Relaxed structures: AgY2Ge2

Biaxial strain was applied to AgY2Ge2 in the (100) plane. Positive strain is tensile. Indices refer to the conventional cell of the ordered crystal (P4/mbm). The atoms and the rest of the lattice relaxed, so that the only stress is the imposed one.

AgY2Ge2 (P4/mbm), relaxed in PBEsol (CP2K):
{"group": "P4/mbm", "cell": {"a": 7.08, "c": 4.263}, "sites": [["Ag", "2a", 0, 0, 0], ["Ge", "4g", 0.128, 0.372, 0], ["Y", "4h", 0.1751, 0.6751, 0.5]]}

AgY2Ge2 (P4/mbm), -1% biaxial strain in the (100) plane, relaxed in PBE (GPAW):
{"group": "Pbam", "cell": {"a": 7.079, "b": 7.217, "c": 4.232}, "sites": [["Ag", "2a", 0, 0, 0], ["Ge", "4g", 0.1274, 0.6259, 0], ["Y", "4h", 0.1766, 0.3256, 0.5]]}

AgY2Ge2 (P4/mbm), -1% biaxial strain in the (100) plane, relaxed in PBEsol (CP2K):
{"group": "Pbam", "cell": {"a": 7.009, "b": 7.147, "c": 4.221}, "sites": [["Ag", "2a", 0, 0, 0], ["Ge", "4g", 0.1285, 0.6271, 0], ["Y", "4h", 0.1765, 0.3262, 0.5]]}

AgY2Ge2 (P4/mbm), +1% biaxial strain in the (100) plane, relaxed in PBE (GPAW):
{"group": "Pbam", "cell": {"a": 7.089, "b": 7.222, "c": 4.318}, "sites": [["Ag", "2a", 0, 0, 0], ["Ge", "4g", 0.1276, 0.3736, 0], ["Y", "4h", 0.1765, 0.6743, 0.5]]}

AgY2Ge2 (P4/mbm), +1% biaxial strain in the (100) plane, relaxed in PBEsol (CP2K):
{"group": "Pbam", "cell": {"a": 7.019, "b": 7.151, "c": 4.306}, "sites": [["Ag", "2a", 0, 0, 0], ["Ge", "4g", 0.1287, 0.3724, 0], ["Y", "4h", 0.1764, 0.6737, 0.5]]}

AgY2Ge2 (P4/mbm), +2% biaxial strain in the (100) plane, relaxed in PBE (GPAW):
{"group": "Pbam", "cell": {"a": 7.032, "b": 7.293, "c": 4.36}, "sites": [["Ag", "2a", 0, 0, 0], ["Ge", "4g", 0.1281, 0.3739, 0], ["Y", "4h", 0.1778, 0.6732, 0.5]]}

AgY2Ge2 (P4/mbm), +2% biaxial strain in the (100) plane, relaxed in PBEsol (CP2K):
{"group": "Pbam", "cell": {"a": 6.962, "b": 7.222, "c": 4.349}, "sites": [["Ag", "2a", 0, 0, 0], ["Ge", "4g", 0.1293, 0.3726, 0], ["Y", "4h", 0.1779, 0.6724, 0.5]]}

AgY2Ge2 (P4/mbm), +2% biaxial strain in the (100) plane, other dimensions held, relaxed in PBE (GPAW):
{"group": "Pbam", "cell": {"a": 7.15, "b": 7.293, "c": 4.36}, "sites": [["Ag", "2a", 0, 0, 0], ["Ge", "4g", 0.1275, 0.374, 0], ["Y", "4h", 0.1767, 0.6744, 0.5]]}

AgY2Ge2 (P4/mbm), +2% biaxial strain in the (100) plane, other dimensions held, relaxed in PBEsol (CP2K):
{"group": "Pbam", "cell": {"a": 7.08, "b": 7.222, "c": 4.349}, "sites": [["Ag", "2a", 0, 0, 0], ["Ge", "4g", 0.1287, 0.3726, 0], ["Y", "4h", 0.1765, 0.6739, 0.5]]}
